Triclinic WHfMoO6 from first principles

WHfMoO6 was built from WTi2O6 (C2; itself made from TiO2 by substitution) by replacing 50% of the Ti by Hf in an ordered pattern, then replacing Ti by Mo.

How was it computed?
Structure relaxed by PBEsol in our DFT code. Also run on that structure: LDA (VASP).

Computing times, on virtual CPUs of a shared AMD EPYC server
Method | k-points | One run
PBEsol (our DFT code) | 7×7×5 | 4.1 min on 1 CPU
LDA (VASP) | 7×7×5 | not given
HSE06 (our DFT code) | 7×7×5 | 2 min on 16 CPUs
r2SCANh (our DFT code) | 4×4×3 | 3.6 min on 2 CPUs
PBEsol+DMFT (w2dynamics) | 8×8×6 | not given
One run is the wall time to compute the 9-atom cell from scratch, at fixed geometry with those k-points, plus any analysis of its bands, orbitals and charges, which differs between methods. Semilocal runs correct the energies, forces and stresses of r2SCANh (our DFT code) for a coarse k-mesh, and a single run's time leaves them out. DMFT's k-points and times are for primitive cells, which can have fewer atoms, and one run covers its bands and all the iterations of its loop.

The cell's proportions changed by 40% as it relaxed. PBEsol often misses the gap of magnetic compounds like this one. Bulk WHfMoO6 was computed with parallel spins. At its relaxed geometry under PBEsol, the lower of two antiparallel starts ends about 20 meV per magnetic atom lower, so the moment, gap and stability given are not the ground state's.

Where are the atoms?
The crystal is triclinic (P1). Its primitive cell in JSON:
{"lattice_angstrom": [[4.6813, -1.8056, -0.469], [5.3696, 3.0957, 0.0982], [-0.3174, 0.8603, 6.956]], "species": ["O", "O", "O", "O", "O", "O", "Hf", "Mo", "W"], "fractional": [[0.5419, 0.6633, 0.1762], [0.2073, 0.2008, 0.5008], [0.5471, 0.6805, 0.8022], [0.5632, 0.2156, 0.862], [0.9022, 0.7749, 0.4998], [0.1966, 0.4911, 0.1437], [0.6575, 0.9108, 0.7168], [0.969, 0.5333, 0.3341], [0.4152, 0.5297, 0.9644]]}

What is known of its stability?
At 0 K, PBEsol finds no imaginary vibration at the zone centre.

What does the calculation predict?
Formation energy (eV/atom): PBEsol gives −1.993
Spin moment per atom (μB): PBEsol gives 0.19, LDA gives 0.00
Volume per atom (Å³): PBEsol gives 18.36
Highest TO phonon at Γ (cm⁻¹): PBEsol gives 884

It has no band gap in PBEsol. In VASP, PBEsol converged to another spin state. Local-orbital PBEsol in the program CP2K has no result, as it failed a test of convergence. r2SCAN in our DFT code has no result, as its relaxation didn't settle in 14 steps. Dynamical mean-field theory (PBEsol+DMFT in w2dynamics; U = 3.7 eV and J = 0.53 eV on Mo d; a static U of 8 eV on O p) describes the paramagnet at 600 K. Such results depend on U and J, and a gap is typically 0.6 eV off. The paramagnet is an insulator, whose states are 54% Mo d just below the gap and 38% just above. It has a gap of about 0.3 eV and unscreened d moments of up to 1.3 μB.